Relaxed structures: InGaTe2

In a sheet of InGaTe2, one Ga atom in 9 was replaced by Zn, Cd or Pb. All runs used one cell of 36 atoms, in which the atoms and the in-plane lattice relaxed.

Zn substituting for Ga in a sheet of InGaTe2, 1 in 9, spin-polarized, relaxed in PBE:
36
Lattice="12.8182 0 0 -6.4091 11.1009 0 0 0 18.5174" pbc="T T F"
Te 6.409 1.243 6.576
Te 0 4.937 6.595
Te 4.281 4.929 6.576
Te 8.537 4.929 6.576
Te -2.134 8.633 6.595
Te 2.134 8.633 6.595
Te 2.119 1.223 6.697
Te 10.699 1.223 6.697
Te 6.409 8.654 6.697
In -2.145 3.73 8.04
In 2.145 3.73 8.04
In 6.409 3.7 8.032
In -4.252 7.378 8.04
In 0 7.401 8.033
In 4.252 7.378 8.04
In -2.107 11.094 8.04
In 2.107 11.094 8.04
In 0 0 8.211
Ga 4.295 0.005 10.691
Ga 8.523 0.005 10.691
Ga 2.152 3.717 10.691
Ga 6.409 3.7 10.687
Ga 10.666 3.717 10.691
Ga 0 7.401 10.682
Ga 4.266 7.379 10.691
Ga 8.552 7.379 10.691
Zn 0 0 10.91
Te 2.183 1.26 11.849
Te 10.635 1.26 11.849
Te 6.409 8.58 11.849
Te 6.409 1.239 11.917
Te 0 4.937 11.898
Te 4.278 4.931 11.917
Te 8.54 4.931 11.917
Te -2.134 8.633 11.898
Te 2.134 8.633 11.898

Cd substituting for Ga in a sheet of InGaTe2, 1 in 9, spin-polarized, relaxed in PBE:
36
Lattice="12.8734 0 0 -6.4367 11.1487 0 0 0 18.5174" pbc="T T F"
Te 6.437 1.245 6.591
Te 2.166 1.251 6.647
Te 10.707 1.251 6.647
Te 0 4.955 6.615
Te 4.296 4.952 6.591
Te 8.577 4.952 6.591
Te 6.437 8.647 6.647
Te -2.146 8.671 6.615
Te 2.146 8.671 6.615
In 0 0 8.044
In -2.155 3.739 8.045
In 2.155 3.739 8.045
In 6.437 3.716 8.03
In -4.276 7.413 8.045
In 0 7.432 8.038
In 4.276 7.413 8.045
In -2.121 11.146 8.045
In 2.121 11.146 8.045
Ga 4.319 0.02 10.697
Ga 8.554 0.02 10.697
Ga 2.177 3.731 10.697
Ga 6.437 3.716 10.686
Ga 10.696 3.731 10.697
Ga 0 7.432 10.687
Ga 4.294 7.398 10.697
Ga 8.579 7.398 10.697
Cd 0 0 10.891
Te 6.437 1.242 11.906
Te 2.301 1.328 11.931
Te 10.573 1.328 11.931
Te 0 4.95 11.881
Te 4.294 4.954 11.906
Te 8.58 4.954 11.906
Te 6.437 8.492 11.931
Te -2.15 8.674 11.881
Te 2.15 8.674 11.881

Pb substituting for Ga in a sheet of InGaTe2, 1 in 9, spin-polarized, relaxed in PBE:
36
Lattice="12.8787 0 0 -6.4394 11.1533 0 0 0 18.5174" pbc="T T F"
Te 2.222 1.283 6.512
Te 10.657 1.283 6.512
Te 6.439 8.588 6.512
Te 6.439 1.231 6.628
Te 0 4.951 6.637
Te 4.286 4.961 6.628
Te 8.593 4.961 6.628
Te -2.151 8.678 6.637
Te 2.151 8.678 6.637
In 0 0 7.78
In 4.278 0.01 8.048
In 8.601 0.01 8.048
In 2.148 3.7 8.048
In 6.439 3.718 8.034
In 10.731 3.7 8.048
In 4.309 7.443 8.048
In 8.569 7.443 8.048
In 0 7.436 8.054
Ga 4.308 0.024 10.703
Ga 8.571 0.024 10.703
Ga 2.175 3.719 10.703
Ga 6.439 3.718 10.685
Ga 10.704 3.719 10.703
Ga 0 7.436 10.703
Ga 4.306 7.41 10.703
Ga 8.573 7.41 10.703
Pb 0 0 10.83
Te 6.439 1.236 11.896
Te 0 4.944 11.894
Te 4.29 4.959 11.896
Te 8.589 4.959 11.896
Te -2.158 8.681 11.894
Te 2.158 8.681 11.894
Te 2.398 1.385 12.083
Te 10.48 1.385 12.083
Te 6.439 8.384 12.083
